Relaxed structures: CdZn7Te8

Biaxial strain was applied to CdZn7Te8 in the (0001) plane. Positive strain is tensile. Indices refer to the conventional cell of the ordered crystal (R3m). On the cubic axes of the simpler crystal in which Zn and Cd aren't told apart, (0001) is of the type {111}. The atoms and the rest of the lattice relaxed, so that the only stress is the imposed one.

CdZn7Te8 (R3m), -1% biaxial strain in the (0001) plane, relaxed in PBE (VASP):
{"group": "R3m", "cell": {"a": 4.362, "c": 87.077}, "sites": [["Cd", "3a", 0, 0, 0.8117], ["Te", "3a", 0, 0, 0.0304], ["Te", "3a", 0, 0, 0.1588], ["Te", "3a", 0, 0, 0.2817], ["Te", "3a", 0, 0, 0.4047], ["Te", "3a", 0, 0, 0.533], ["Te", "3a", 0, 0, 0.6561], ["Te", "3a", 0, 0, 0.7791], ["Te", "3a", 0, 0, 0.9074], ["Zn", "3a", 0, 0, 0.0611], ["Zn", "3a", 0, 0, 0.1895], ["Zn", "3a", 0, 0, 0.3124], ["Zn", "3a", 0, 0, 0.4354], ["Zn", "3a", 0, 0, 0.5637], ["Zn", "3a", 0, 0, 0.6868], ["Zn", "3a", 0, 0, 0.9381]]}

CdZn7Te8 (R3m), +1% biaxial strain in the (0001) plane, relaxed in PBE (VASP):
{"group": "R3m", "cell": {"a": 4.45, "c": 86.058}, "sites": [["Cd", "3a", 0, 0, 0.1879], ["Te", "3a", 0, 0, 0.0929], ["Te", "3a", 0, 0, 0.221], ["Te", "3a", 0, 0, 0.3441], ["Te", "3a", 0, 0, 0.4673], ["Te", "3a", 0, 0, 0.5954], ["Te", "3a", 0, 0, 0.7185], ["Te", "3a", 0, 0, 0.8415], ["Te", "3a", 0, 0, 0.9697], ["Zn", "3a", 0, 0, 0.0618], ["Zn", "3a", 0, 0, 0.313], ["Zn", "3a", 0, 0, 0.4362], ["Zn", "3a", 0, 0, 0.5643], ["Zn", "3a", 0, 0, 0.6874], ["Zn", "3a", 0, 0, 0.8105], ["Zn", "3a", 0, 0, 0.9386]]}

CdZn7Te8 (R3m), +2% biaxial strain in the (0001) plane, relaxed in PBE (VASP):
{"group": "R3m", "cell": {"a": 4.495, "c": 85.574}, "sites": [["Cd", "3a", 0, 0, 0.1878], ["Te", "3a", 0, 0, 0.093], ["Te", "3a", 0, 0, 0.2211], ["Te", "3a", 0, 0, 0.3442], ["Te", "3a", 0, 0, 0.4674], ["Te", "3a", 0, 0, 0.5954], ["Te", "3a", 0, 0, 0.7186], ["Te", "3a", 0, 0, 0.8416], ["Te", "3a", 0, 0, 0.9698], ["Zn", "3a", 0, 0, 0.0617], ["Zn", "3a", 0, 0, 0.3129], ["Zn", "3a", 0, 0, 0.4361], ["Zn", "3a", 0, 0, 0.5641], ["Zn", "3a", 0, 0, 0.6873], ["Zn", "3a", 0, 0, 0.8104], ["Zn", "3a", 0, 0, 0.9385]]}

CdZn7Te8 (R3m), +2% biaxial strain in the (0001) plane, other dimensions held, relaxed in PBE (VASP):
{"group": "R3m", "cell": {"a": 4.495, "c": 86.56}, "sites": [["Cd", "3a", 0, 0, 0.1879], ["Te", "3a", 0, 0, 0.0929], ["Te", "3a", 0, 0, 0.221], ["Te", "3a", 0, 0, 0.3441], ["Te", "3a", 0, 0, 0.4673], ["Te", "3a", 0, 0, 0.5954], ["Te", "3a", 0, 0, 0.7185], ["Te", "3a", 0, 0, 0.8416], ["Te", "3a", 0, 0, 0.9697], ["Zn", "3a", 0, 0, 0.0618], ["Zn", "3a", 0, 0, 0.313], ["Zn", "3a", 0, 0, 0.4362], ["Zn", "3a", 0, 0, 0.5642], ["Zn", "3a", 0, 0, 0.6874], ["Zn", "3a", 0, 0, 0.8105], ["Zn", "3a", 0, 0, 0.9386]]}
